Computed properties of Cu2ZrSTe2 (C2/m)

The starting structure is a calculated one from the Open Quantum Materials Database.

Method
HSE06: hybrid DFT (our DFT code), gave the structure
r2SCAN: meta-GGA DFT (our DFT code), relaxed for itself
r2SCAN+SOC: meta-GGA DFT (our DFT code), at the HSE06 geometry

Computing times, on virtual CPUs of a shared AMD EPYC server
Method | k-points | One run
HSE06 (our DFT code) | 6×4×3 | 95 s on 4 CPUs
HSE06 (VASP) | 4×2×2 | not given
r2SCAN (our DFT code) | 6×4×3 | 2.1 min on 1 CPU
MS0 (VASP) | 6×4×3 | not given
r2SCAN+SOC (our DFT code) | 6×4×3 | 1.7 min on 4 CPUs
HSEsol (VASP) | 4×2×2 | not given
One run is the wall time to compute the 12-atom cell from scratch, at fixed geometry with those k-points, plus any analysis of its bands, orbitals and charges, which differs between methods. Semilocal runs correct the energies, forces and stresses of HSE06 (VASP) and HSEsol (VASP) for a coarse k-mesh, and a single run's time leaves them out.

The formation energy's elemental references include the S8 molecule.

Structure
data_Cu2ZrSTe2
_symmetry_space_group_name_H-M 'C2/m'
_symmetry_Int_Tables_number 12
_cell_length_a 19.649
_cell_length_b 4.021
_cell_length_c 7.283
_cell_angle_alpha 90
_cell_angle_beta 97.71
_cell_angle_gamma 90
loop_
_atom_site_label
_atom_site_fract_x
_atom_site_fract_y
_atom_site_fract_z
S1 0.084 0 0.8817
Cu1 0.0407 0 0.1635
Cu2 0.2879 0 0.5738
Zr1 0.639 0 0.0503
Te1 0.2489 0 0.2153
Te2 0.5787 0 0.3729

Properties
Property | Method and value
Band gap (eV) | HSE06 gives 0.92, r2SCAN gives 0.38, r2SCAN+SOC gives 0.41
Formation energy (eV/atom) | HSE06 gives −0.816, r2SCAN gives −0.772
Volume per atom (Å³) | HSE06 gives 23.76, r2SCAN gives 23.57
Harmonic-mean electron mass (m_e) | r2SCAN gives 0.935, r2SCAN+SOC gives 1.109
Harmonic-mean hole mass (m_e) | r2SCAN gives 0.33, r2SCAN+SOC gives 0.36

In HSE06 the gap is indirect; the valence edge is mainly Te p and Cu d; the conduction edge is mainly Zr d. PBEsol in our DFT code disagrees on the band gap, giving 0.09 eV.

Stability
At 0 K, PBEsol in our DFT code finds no imaginary vibration at the zone centre.